Computed properties of Au3AsSe4 (P-43m)

This crystal was built from Cu3AsSe4 (P-43m) by replacing Cu by Au.

Method
Structure relaxed by r2SCAN in the program VASP. Relaxed separately: the hybrid HSE06 (VASP), PBEsol (GPAW) and the machine-learned potential MACE-MPA-0.

Computing times, on virtual CPUs of a shared Intel Xeon server
Method | k-points | One run
r2SCAN (VASP) | 6×6×6 | not given
r2SCAN (GPAW) | 6×6×6 | 2.4 min on 2 CPUs
PBEsol (GPAW) | 6×6×6 | 69 s on 2 CPUs
MS2 (GPAW) | 6×6×6 | 4 min on 2 CPUs
HSE06 (VASP) | 6×6×6 | not given
MACE-MPA-0 | n/a | under 1 s on 1 CPU
One run is the wall time to compute the 8-atom cell from scratch, at fixed geometry with those k-points, plus any analysis of its bands, orbitals and charges, which differs between methods. HSE06 (VASP) takes its exact exchange from every second k-point along each axis.

HSE06 tends to make a metal's bands too wide and its moments too large, so a GGA is often nearer to measurement. The density of states is a broadened average over interpolated bands, and can be 20% or more from the value at the Fermi level itself.

Structure
data_Au3AsSe4
_symmetry_space_group_name_H-M 'P-43m'
_symmetry_Int_Tables_number 215
_cell_length_a 5.9
_cell_length_b 5.9
_cell_length_c 5.9
_cell_angle_alpha 90
_cell_angle_beta 90
_cell_angle_gamma 90
loop_
_atom_site_label
_atom_site_fract_x
_atom_site_fract_y
_atom_site_fract_z
Au1 0 0.5 0.5
As1 0 0 0
Se1 0.2458 0.2458 0.2458

Properties
Property | Method and value
Formation energy (eV/atom) | r2SCAN gives 0.083, HSE06 gives 0.076, PBEsol gives 0.101, MACE-MPA-0 gives 0.052
Volume per atom (Å³) | r2SCAN gives 25.67, HSE06 gives 25.52, PBEsol gives 25.37, MACE-MPA-0 gives 26.76
Bulk modulus (GPa) | PBEsol gives 70, MACE-MPA-0 gives 53
Density of states at E_F (states/eV per atom) | r2SCAN gives 0.53, HSE06 gives 0.31, PBEsol gives 0.54
Shear modulus (GPa) | PBEsol gives 9, MACE-MPA-0 gives 3
Debye temperature from elasticity (K) | PBEsol gives 122, MACE-MPA-0 gives 65
Highest phonon at Γ (cm⁻¹) | PBEsol gives 185, MACE-MPA-0 gives 165

It has no band gap in r2SCAN, and the states at the Fermi level are mainly Se p and Au d. It has none in HSE06 either.

Stability
At 0 K, PBEsol finds a vibration that is very soft or unstable. In r2SCAN it is unstable against its elements.